Relaxed structures: Sc2YAlO6

One point defect at a time was put into Sc2YAlO6: Sc vacancy (site 1 of 2); Y-on-Sc antisite (site 1 of 2); Al-on-Sc antisite (site 2 of 2). The perfect cell has 30 atoms. Its lattice was held, and the atoms relaxed.

A neutral Sc vacancy (site 1 of 2) in Sc2YAlO6 (Cm), 30-atom cell, spin-polarized, relaxed in PBEsol (Quantum ESPRESSO):
29
Lattice="1.8397 0 -6.5802 -5.7485 4.7421 0.0453 5.7485 4.7421 -0.0453" pbc="T T T"
O 1.241 1.581 -5.63
O 3.958 6.323 -5.607
O 4.139 3.422 -5.545
O -1.609 4.481 -5.499
Sc 5.761 4.755 -5.488
Sc 0.013 3.148 -5.443
Sc -0.235 6.323 -5.333
O 1.104 4.774 -5.113
O 1.104 7.871 -5.113
Sc 2.963 4.748 -4.471
Sc 2.963 7.897 -4.471
O -0.662 3.042 -3.405
O 5.086 4.862 -3.45
O -0.694 6.323 -3.292
O 2.813 6.323 -3.161
O 3.012 3.446 -2.868
O -2.736 4.458 -2.823
Al -0.971 4.682 -2.568
Al -0.971 7.964 -2.568
Al -1.237 1.581 -2.239
O 0.354 1.581 -1.367
O 0.307 4.675 -1.361
O 0.307 7.97 -1.361
Y 1.647 6.323 -1.258
Y 1.819 3.151 -1.073
O 3.613 4.989 -1.052
O -2.135 2.915 -1.007
Y -3.929 4.752 -1.028
O -2.434 6.323 -0.715

A neutral Y-on-Sc antisite (site 1 of 2) in Sc2YAlO6 (Cm), 30-atom cell, relaxed in PBEsol (Quantum ESPRESSO):
30
Lattice="1.8397 0 -6.5802 -5.7485 4.7421 0.0453 5.7485 4.7421 -0.0453" pbc="T T T"
O 4.072 3.26 -5.574
Sc -0.067 3.175 -5.483
O -1.677 4.644 -5.529
Sc 5.681 4.728 -5.529
Sc 0.078 6.323 -5.476
O 3.935 6.323 -5.541
O 1.003 1.581 -5.199
O 1.188 4.708 -5.166
O 1.188 7.937 -5.166
Y 2.956 1.581 -4.528
Sc 3.011 4.796 -4.37
Sc 3.011 7.85 -4.37
O -0.788 3.105 -3.354
O 4.961 4.799 -3.399
O -0.711 6.323 -3.39
O 2.922 3.203 -3.079
O 2.785 6.323 -3.087
O -2.826 4.7 -3.034
Al -1.038 4.706 -2.445
Al -1.038 7.939 -2.445
Al -1.18 1.581 -2.151
O 0.375 4.705 -1.394
O 0.375 7.94 -1.394
O 0.433 1.581 -1.306
Y 1.862 3.171 -1.187
Y 1.731 6.323 -1.157
Y -3.887 4.732 -1.142
O 3.597 4.868 -0.991
O -2.151 3.035 -0.946
O -2.205 6.323 -0.872

A neutral Al-on-Sc antisite (site 2 of 2) in Sc2YAlO6 (Cm), 30-atom cell, relaxed in PBEsol (Quantum ESPRESSO):
30
Lattice="1.8397 0 -6.5802 -5.7485 4.7421 0.0453 5.7485 4.7421 -0.0453" pbc="T T T"
Sc -0.065 3.147 -5.46
O 3.874 3.371 -5.529
O -1.875 4.533 -5.483
Sc 5.684 4.756 -5.506
O 3.906 6.323 -5.485
Al 0.174 6.323 -5.393
O 1.156 1.581 -5.131
O 1.08 4.804 -5.129
O 1.08 7.842 -5.129
Sc 3.041 1.581 -4.566
Sc 2.94 4.776 -4.332
Sc 2.94 7.87 -4.332
O -0.653 6.323 -3.672
O -0.801 3.055 -3.404
O 4.947 4.848 -3.45
O 3.028 3.063 -3.062
O -2.72 4.841 -3.017
O 2.775 6.323 -3.032
Al -0.906 4.699 -2.7
Al -0.906 7.947 -2.7
Al -1.201 1.581 -2.118
O 0.401 4.718 -1.554
O 0.401 7.928 -1.554
O 0.449 1.581 -1.353
Y 1.912 3.158 -1.153
Y -3.837 4.746 -1.107
Y 1.723 6.323 -1.08
O -2.177 2.992 -0.887
O 3.572 4.911 -0.932
O -2.349 6.323 -0.453
